Computed properties of Sc2SbSe (P4/mmm)

This crystal was modelled from Sc2AsSe (P4/mmm) by replacing As by Sb.

Method
VASP relaxed the cell in r2SCAN, with PBE PAW potentials (Sc_sv, Se, Sb), a 450 eV cutoff, Gaussian smearing of 0.1 eV. A copy was also relaxed with the hybrid HSE06 (VASP).

Computing times, on virtual CPUs of a shared Intel Xeon server
Method | k-points | One run
r2SCAN (VASP) | 10×10×7 | 2.4 min on 1 CPU
TPSS (VASP) | 10×10×7 | 4.2 min on 1 CPU
TM (VASP) | 10×10×7 | 2.7 min on 1 CPU
HSE06 (VASP) | 8×8×6 | 7.5 min on 16 CPUs
One run is the wall time to compute the 4-atom cell from scratch, at fixed geometry with those k-points, plus any analysis of its bands, orbitals and charges, which differs between methods. HSE06 (VASP) takes its exact exchange from every second k-point along each axis.

The thermal expansion is from quasi-harmonic theory to first order, for the perfect crystal. Against 74 measured crystals, r2SCAN's mean coefficient was typically 10% off, and one time in ten 30% or more. PBEsol's was no worse, at 9% and 21%. The phonons were computed in supercells, with k-meshes of their own and a smearing of 0.3 eV. The learned potential's expansion is only a rough guide: typically 10% off PBEsol's, and at times a third or more. A metal's electrons add a small part, which the learned potential leaves out. Against 8 measured crystals, r2SCAN and PBEsol were typically about a fifth too low across the c axis, and a tenth off along it. The c axis is each cell's own axis of highest symmetry. HSE06 tends to make a metal's bands too wide and its moments too large, so a GGA is often nearer to measurement.

Structure
The crystal is tetragonal (P4/mmm). Its primitive cell in fractional coordinates:
a, b, c = 4.031, 4.031, 5.702 Å; α, β, γ = 90°, 90°, 90°
Sc 0 0 0
Sc 0.5 0.5 0.5
Sb 0 0 0.5
Se 0.5 0.5 0

Properties
Property | Method and value
Formation energy (eV/atom) | r2SCAN gives −1.448, HSE06 gives −1.425
Volume per atom (Å³) | r2SCAN gives 23.17, HSE06 gives 22.84
Mean linear thermal expansion coefficient at 300 K (10⁻⁶/K) | r2SCAN gives 14.1
Thermal expansion coefficient across the c axis at 300 K (10⁻⁶/K) | r2SCAN gives 14.2

It has no band gap in r2SCAN, and the states at the Fermi level are mainly Sc d. It has none in HSE06 either.

Stability
At 0 K, r2SCAN finds no imaginary vibration at the zone centre.